Relaxed structures: W2IrCu

In W2IrCu, a fraction x of the W atoms was replaced by Mo. Every composition used one cell of 8 atoms with 4 of these sites, and the atoms and the lattice relaxed.

W2IrCu (Fmmm), relaxed in r2SCAN (our DFT code):
{"group": "Fmmm", "cell": {"a": 5.299, "b": 5.308, "c": 8.175}, "sites": [["Cu", "4a", 0, 0, 0], ["Ir", "4b", 0, 0, 0.5], ["W", "8f", 0.25, 0.25, 0.25]]}

W2IrCu (Fmmm), relaxed in PBEsol (our DFT code):
{"group": "Fmmm", "cell": {"a": 5.287, "b": 5.295, "c": 8.116}, "sites": [["Cu", "4a", 0, 0, 0], ["Ir", "4b", 0, 0, 0.5], ["W", "8f", 0.25, 0.25, 0.25]]}

W2IrCu (Fmmm), relaxed in optB88-vdW (VASP):
{"group": "Fmmm", "cell": {"a": 5.33, "b": 5.34, "c": 8.239}, "sites": [["Cu", "4a", 0, 0, 0], ["Ir", "4b", 0, 0, 0.5], ["W", "8f", 0.25, 0.25, 0.25]]}

W2IrCu (Fmmm), relaxed in r2SCAN+SOC (our DFT code):
{"group": "Fmmm", "cell": {"a": 5.317, "b": 5.323, "c": 8.128}, "sites": [["Cu", "4a", 0, 0, 0], ["Ir", "4b", 0, 0, 0.5], ["W", "8f", 0.25, 0.25, 0.25]]}

W2IrCu (Fmmm), relaxed in HSE06 (our DFT code):
{"group": "Fmmm", "cell": {"a": 5.276, "b": 5.278, "c": 8.216}, "sites": [["Cu", "4a", 0, 0, 0], ["Ir", "4b", 0, 0, 0.5], ["W", "8f", 0.25, 0.25, 0.25]]}

W2IrCu (Fmmm), relaxed in HISS (our DFT code):
{"group": "Fmmm", "cell": {"a": 5.254, "b": 5.256, "c": 8.207}, "sites": [["Cu", "4a", 0, 0, 0], ["Ir", "4b", 0, 0, 0.5], ["W", "8f", 0.25, 0.25, 0.25]]}

MoW3Ir2Cu2 (C222), relaxed in PBEsol (our DFT code):
{"group": "C222", "cell": {"a": 5.275, "b": 8.121, "c": 5.282}, "sites": [["Cu", "4k", 0.25, 0.25, 0.7489], ["Ir", "4k", 0.25, 0.25, 0.2488], ["Mo", "2c", 0, 0.5, 0.5], ["W", "2a", 0, 0, 0], ["W", "2b", 0, 0.5, 0], ["W", "2d", 0, 0, 0.5]]}

MoW3Ir2Cu2 (C222), relaxed in r2SCAN+SOC (our DFT code):
{"group": "C222", "cell": {"a": 5.301, "b": 8.15, "c": 5.307}, "sites": [["Cu", "4k", 0.25, 0.25, 0.7488], ["Ir", "4k", 0.25, 0.25, 0.2485], ["Mo", "2c", 0, 0.5, 0.5], ["W", "2a", 0, 0, 0], ["W", "2b", 0, 0.5, 0], ["W", "2d", 0, 0, 0.5]]}

MoW3Ir2Cu2 (C222), relaxed in HSE06 (our DFT code):
{"group": "C222", "cell": {"a": 5.264, "b": 8.22, "c": 5.263}, "sites": [["Cu", "4k", 0.25, 0.25, 0.7492], ["Ir", "4k", 0.25, 0.25, 0.2495], ["Mo", "2c", 0, 0.5, 0.5], ["W", "2a", 0, 0, 0], ["W", "2b", 0, 0.5, 0], ["W", "2d", 0, 0, 0.5]]}

MoWIrCu (F222), relaxed in r2SCAN (our DFT code):
{"group": "F222", "cell": {"a": 5.278, "b": 5.283, "c": 8.19}, "sites": [["Cu", "4a", 0, 0, 0], ["Ir", "4b", 0, 0, 0.5], ["Mo", "4d", 0.25, 0.25, 0.75], ["W", "4c", 0.25, 0.25, 0.25]]}

MoWIrCu (F222), relaxed in PBEsol (our DFT code):
{"group": "F222", "cell": {"a": 5.262, "b": 5.269, "c": 8.127}, "sites": [["Cu", "4a", 0, 0, 0], ["Ir", "4b", 0, 0, 0.5], ["Mo", "4d", 0.25, 0.25, 0.75], ["W", "4c", 0.25, 0.25, 0.25]]}

MoWIrCu (F222), relaxed in optB88-vdW (VASP):
{"group": "F222", "cell": {"a": 5.317, "b": 5.325, "c": 8.233}, "sites": [["Cu", "4a", 0, 0, 0], ["Ir", "4b", 0, 0, 0.5], ["Mo", "4d", 0.25, 0.25, 0.75], ["W", "4c", 0.25, 0.25, 0.25]]}

MoWIrCu (F222), relaxed in r2SCAN+SOC (our DFT code):
{"group": "F222", "cell": {"a": 5.286, "b": 5.291, "c": 8.169}, "sites": [["Cu", "4a", 0, 0, 0], ["Ir", "4b", 0, 0, 0.5], ["Mo", "4d", 0.25, 0.25, 0.75], ["W", "4c", 0.25, 0.25, 0.25]]}

MoWIrCu (F222), relaxed in HSE06 (our DFT code):
{"group": "F222", "cell": {"a": 5.247, "b": 5.248, "c": 8.229}, "sites": [["Cu", "4a", 0, 0, 0], ["Ir", "4b", 0, 0, 0.5], ["Mo", "4c", 0.25, 0.25, 0.25], ["W", "4d", 0.25, 0.25, 0.75]]}

MoWIrCu (F222), relaxed in HISS (our DFT code):
{"group": "F222", "cell": {"a": 5.226, "b": 5.227, "c": 8.218}, "sites": [["Cu", "4a", 0, 0, 0], ["Ir", "4b", 0, 0, 0.5], ["Mo", "4c", 0.25, 0.25, 0.25], ["W", "4d", 0.25, 0.25, 0.75]]}

Mo3WIr2Cu2 (C222), relaxed in PBEsol (our DFT code):
{"group": "C222", "cell": {"a": 5.248, "b": 8.137, "c": 5.256}, "sites": [["Cu", "4k", 0.25, 0.25, 0.751], ["Ir", "4k", 0.25, 0.25, 0.2511], ["Mo", "2a", 0, 0, 0], ["Mo", "2b", 0, 0.5, 0], ["Mo", "2c", 0, 0.5, 0.5], ["W", "2d", 0, 0, 0.5]]}

Mo3WIr2Cu2 (C222), relaxed in r2SCAN+SOC (our DFT code):
{"group": "C222", "cell": {"a": 5.274, "b": 8.184, "c": 5.279}, "sites": [["Cu", "4k", 0.25, 0.25, 0.7511], ["Ir", "4k", 0.25, 0.25, 0.2513], ["Mo", "2a", 0, 0, 0], ["Mo", "2b", 0, 0.5, 0], ["Mo", "2c", 0, 0.5, 0.5], ["W", "2d", 0, 0, 0.5]]}

Mo3WIr2Cu2 (C222), relaxed in HSE06 (our DFT code):
{"group": "C222", "cell": {"a": 5.233, "b": 8.238, "c": 5.233}, "sites": [["Cu", "4k", 0.25, 0.25, 0.7509], ["Ir", "4k", 0.25, 0.25, 0.2506], ["Mo", "2a", 0, 0, 0], ["Mo", "2b", 0, 0.5, 0], ["Mo", "2c", 0, 0.5, 0.5], ["W", "2d", 0, 0, 0.5]]}

Mo2IrCu (Fmmm), relaxed in r2SCAN (our DFT code):
{"group": "Fmmm", "cell": {"a": 5.251, "b": 5.259, "c": 8.218}, "sites": [["Cu", "4a", 0, 0, 0], ["Ir", "4b", 0, 0, 0.5], ["Mo", "8f", 0.25, 0.25, 0.25]]}

Mo2IrCu (Fmmm), relaxed in PBEsol (our DFT code):
{"group": "Fmmm", "cell": {"a": 5.232, "b": 5.24, "c": 8.152}, "sites": [["Cu", "4a", 0, 0, 0], ["Ir", "4b", 0, 0, 0.5], ["Mo", "8f", 0.25, 0.25, 0.25]]}

Mo2IrCu (Fmmm), relaxed in r2SCAN+SOC (our DFT code):
{"group": "Fmmm", "cell": {"a": 5.257, "b": 5.264, "c": 8.206}, "sites": [["Cu", "4a", 0, 0, 0], ["Ir", "4b", 0, 0, 0.5], ["Mo", "8f", 0.25, 0.25, 0.25]]}

Mo2IrCu (started in Fmmm), relaxed in HSE06 (our DFT code):
{"group": "I4/mmm", "cell": {"a": 3.689, "c": 8.248}, "sites": [["Cu", "2a", 0, 0, 0], ["Ir", "2b", 0, 0, 0.5], ["Mo", "4d", 0, 0.5, 0.25]]}

Mo2IrCu (started in Fmmm), relaxed in HISS (our DFT code):
{"group": "I4/mmm", "cell": {"a": 3.675, "c": 8.232}, "sites": [["Cu", "2a", 0, 0, 0], ["Ir", "2b", 0, 0, 0.5], ["Mo", "4d", 0, 0.5, 0.25]]}
